CrVN2 (I4mm)

This crystal was modelled from CrMoN2 (Cm; itself made from MoN by substitution) by replacing Mo by V.

PBEsol: plane-wave DFT, gave the structure

Computing times, on virtual CPUs of a shared Intel Xeon (Granite Rapids) server
Method | k-points | One run
PBEsol | 15×15×7 | 2.2 min on 1 CPU
One run is the wall time to compute the 4-atom cell from scratch, at fixed geometry with those k-points, plus any analysis of its bands, orbitals and charges, which differs between methods.

The density of states is a broadened average over interpolated bands, and can be 20% or more from the value at the Fermi level itself. The properties listed below are for a state with no moment on Cr. The Fermi velocity is from interpolated bands, which at times puts it 10 to 20% too low.

Method | Formation energy (eV/atom) | Volume per atom (Å³) | Density of states at E_F (states/eV per atom) | Mean Fermi velocity (10⁵ m/s)
PBEsol | −0.568 | 10.01 | 0.48 | 3.8

It has no band gap in PBEsol, and the states at the Fermi level are mainly Cr d and V d. The machine-learned potential SevenNet-0 has no result, as it relaxes the parent to another structure.

Tetragonal, I4mm (No. 107), with a = 2.664 Å, c = 11.279 Å
N 2a (0, 0, 0.8666), 2a (0, 0, 0.1337)
Cr 2a (0, 0, 0.3988)
V 2a (0, 0, 0.6009)